Relaxed structures: YNaSSe

In YNaSSe, a fraction x of the Se atoms was replaced by Te. Every composition used one cell of 8 atoms with 2 of these sites, and the atoms and the lattice relaxed.

YNaSSe (Cmmm), relaxed in r2SCAN (our DFT code):
{"group": "Cmmm", "cell": {"a": 9.198, "b": 10.426, "c": 3.998}, "sites": [["Na", "4f", 0.25, 0.25, 0.5], ["S", "4h", 0.1987, 0.5, 0.5], ["Se", "4i", 0, 0.2026, 0], ["Y", "2b", 0, 0.5, 0], ["Y", "2d", 0, 0, 0.5]]}

YNaSSe (Cmmm), relaxed in LDA (GPAW):
{"group": "Cmmm", "cell": {"a": 9.036, "b": 10.211, "c": 3.906}, "sites": [["Na", "4f", 0.25, 0.25, 0.5], ["S", "4h", 0.1998, 0.5, 0.5], ["Se", "4i", 0, 0.2043, 0], ["Y", "2b", 0, 0.5, 0], ["Y", "2d", 0, 0, 0.5]]}

YNaSSe (Cmmm), relaxed in r2SCAN-L (VASP):
{"group": "Cmmm", "cell": {"a": 9.171, "b": 10.382, "c": 3.983}, "sites": [["Na", "4f", 0.25, 0.25, 0.5], ["S", "4h", 0.199, 0.5, 0.5], ["Se", "4i", 0, 0.2031, 0], ["Y", "2b", 0, 0.5, 0], ["Y", "2d", 0, 0, 0.5]]}

YNaSSe (Cmmm), relaxed in r2SCAN+D3(BJ) (our DFT code):
{"group": "Cmmm", "cell": {"a": 9.148, "b": 10.361, "c": 3.973}, "sites": [["Na", "4f", 0.25, 0.25, 0.5], ["S", "4h", 0.1993, 0.5, 0.5], ["Se", "4i", 0, 0.2036, 0], ["Y", "2b", 0, 0.5, 0], ["Y", "2d", 0, 0, 0.5]]}

Y2Na2S2TeSe (Amm2), relaxed in PBEsol (our DFT code):
{"group": "Amm2", "cell": {"a": 4.045, "b": 9.112, "c": 10.615}, "sites": [["Na", "4e", 0.5, 0.2438, 0.2506], ["S", "4e", 0.5, 0.1977, 0.5007], ["Se", "2a", 0, 0, 0.2035], ["Te", "2a", 0, 0, 0.7933], ["Y", "2a", 0, 0, 0.4926], ["Y", "2b", 0.5, 0, 0.0081]]}

Y2Na2S2TeSe (Amm2), relaxed in LDA (GPAW):
{"group": "Amm2", "cell": {"a": 4.001, "b": 9.015, "c": 10.467}, "sites": [["Na", "4e", 0.5, 0.2439, 0.2506], ["S", "4e", 0.5, 0.1984, 0.5008], ["Se", "2a", 0, 0, 0.205], ["Te", "2a", 0, 0, 0.7924], ["Y", "2a", 0, 0, 0.4916], ["Y", "2b", 0.5, 0, 0.0081]]}

Y2Na2S2TeSe (Amm2), relaxed in r2SCAN-L (VASP):
{"group": "Amm2", "cell": {"a": 4.082, "b": 9.133, "c": 10.646}, "sites": [["Na", "4e", 0.5, 0.2437, 0.2505], ["S", "4e", 0.5, 0.1977, 0.5005], ["Se", "2a", 0, 0, 0.2039], ["Te", "2a", 0, 0, 0.7935], ["Y", "2a", 0, 0, 0.4928], ["Y", "2b", 0.5, 0, 0.0079]]}

Y2Na2S2TeSe (Amm2), relaxed in r2SCAN+D3(BJ) (our DFT code):
{"group": "Amm2", "cell": {"a": 4.072, "b": 9.132, "c": 10.633}, "sites": [["Na", "4e", 0.5, 0.2444, 0.2504], ["S", "4e", 0.5, 0.198, 0.5004], ["Se", "2a", 0, 0, 0.2045], ["Te", "2a", 0, 0, 0.7934], ["Y", "2a", 0, 0, 0.4922], ["Y", "2b", 0.5, 0, 0.0083]]}

Y2Na2S2TeSe (Amm2), relaxed in HSE06 (VASP):
{"group": "Amm2", "cell": {"a": 4.087, "b": 9.165, "c": 10.698}, "sites": [["Na", "4e", 0.5, 0.2447, 0.2504], ["S", "4e", 0.5, 0.1969, 0.5003], ["Se", "2a", 0, 0, 0.2025], ["Te", "2a", 0, 0, 0.7947], ["Y", "2a", 0, 0, 0.493], ["Y", "2b", 0.5, 0, 0.0084]]}

YNaSTe (Cmmm), relaxed in PBEsol (our DFT code):
{"group": "Cmmm", "cell": {"a": 9.093, "b": 10.885, "c": 4.151}, "sites": [["Na", "4f", 0.25, 0.25, 0.5], ["S", "4h", 0.1964, 0.5, 0.5], ["Te", "4i", 0, 0.2067, 0], ["Y", "2b", 0, 0.5, 0], ["Y", "2d", 0, 0, 0.5]]}

YNaSTe (Cmmm), relaxed in r2SCAN-L (VASP):
{"group": "Cmmm", "cell": {"a": 9.14, "b": 10.942, "c": 4.177}, "sites": [["Na", "4f", 0.25, 0.25, 0.5], ["S", "4h", 0.1966, 0.5, 0.5], ["Te", "4i", 0, 0.2067, 0], ["Y", "2b", 0, 0.5, 0], ["Y", "2d", 0, 0, 0.5]]}

YNaSTe (Cmmm), relaxed in r2SCAN+D3(BJ) (our DFT code):
{"group": "Cmmm", "cell": {"a": 9.122, "b": 10.915, "c": 4.177}, "sites": [["Na", "4f", 0.25, 0.25, 0.5], ["S", "4h", 0.1967, 0.5, 0.5], ["Te", "4i", 0, 0.2069, 0], ["Y", "2b", 0, 0.5, 0], ["Y", "2d", 0, 0, 0.5]]}

YNaSTe (Cmmm), relaxed in HSE06 (VASP):
{"group": "Cmmm", "cell": {"a": 9.147, "b": 10.982, "c": 4.192}, "sites": [["Na", "4f", 0.25, 0.25, 0.5], ["S", "4h", 0.1958, 0.5, 0.5], ["Te", "4i", 0, 0.2056, 0], ["Y", "2b", 0, 0.5, 0], ["Y", "2d", 0, 0, 0.5]]}

YNaSTe (Cmmm), relaxed in LDA (SIESTA):
{"group": "Cmmm", "cell": {"a": 8.993, "b": 10.762, "c": 4.116}, "sites": [["Na", "4f", 0.25, 0.25, 0.5], ["S", "4h", 0.1966, 0.5, 0.5], ["Te", "4i", 0, 0.2074, 0], ["Y", "2b", 0, 0.5, 0], ["Y", "2d", 0, 0, 0.5]]}
